Computed properties of Hf5ZrVN7 (R3m)

The starting structure is that of HfN (Fm-3m), with 1/7 of the Hf replaced by Zr and 1/7 of the Hf replaced by V in one ordered arrangement.

How was it computed?
We optimised the atoms and lattice with plane-wave PBEsol in our DFT code, keeping the symmetry. For comparison we relaxed it with the machine-learned potential SevenNet-0.

Computing times, on virtual CPUs of a shared AMD EPYC server
Method | k-points | One run
PBEsol (our DFT code) | 12×12×12 | 2.2 min on 4 CPUs
r2SCAN (VASP) | 12×12×12 | not given
HSE06 (our DFT code) | 7×7×7 | 70 s on 12 CPUs
SevenNet-0 | n/a | under 1 s on 1 CPU
PBEsol+DMFT (w2dynamics) | 12×12×12 | not given
One run is the wall time to compute the 14-atom cell from scratch, at fixed geometry with those k-points, plus any analysis of its bands, orbitals and charges, which differs between methods. DMFT's k-points and times are for primitive cells, which can have fewer atoms, and one run covers its bands and all the iterations of its loop.

The properties listed below are for a state without spin. A further run found that under PBEsol a magnetic state lies lower, so the missing moment comes from the set-up and isn't that functional's prediction. Bulk Hf5ZrVN7 was computed without spin, since parallel spins gain little or nothing in it. At its relaxed geometry under PBEsol, an antiparallel start keeps its moments and ends about 20 meV per magnetic atom lower, so the moment, gap and stability given are not the ground state's. The density of states is a broadened average over interpolated bands, and can be 20% or more from the value at the Fermi level itself.

Where are the atoms?
data_Hf5ZrVN7
_symmetry_space_group_name_H-M 'R3m'
_symmetry_Int_Tables_number 160
_cell_length_a 3.161
_cell_length_b 3.161
_cell_length_c 53.641
_cell_angle_alpha 90
_cell_angle_beta 90
_cell_angle_gamma 120
loop_
_atom_site_label
_atom_site_fract_x
_atom_site_fract_y
_atom_site_fract_z
N1 0 0 0.6416
N2 0 0 0.9259
N3 0 0 0.2119
N4 0 0 0.5037
N5 0 0 0.7877
N6 0 0 0.0725
N7 0 0 0.357
V1 0 0 0.857
Zr1 0 0 0.1465
Hf1 0 0 0.9993
Hf2 0 0 0.2841
Hf3 0 0 0.568
Hf4 0 0 0.4301
Hf5 0 0 0.7147

What does the calculation predict?
Method | Formation energy (eV/atom) | Bulk modulus (GPa) | Density of states within 0.4 eV of E_F (states/eV per atom)
PBEsol | −1.757 | n/a | 0.40
SevenNet-0 | −1.635 | 267 | n/a

What is known of its stability?
At 0 K, SevenNet-0 finds it unstable, with imaginary vibration in a supercell of 56 atoms (down to 54i cm⁻¹).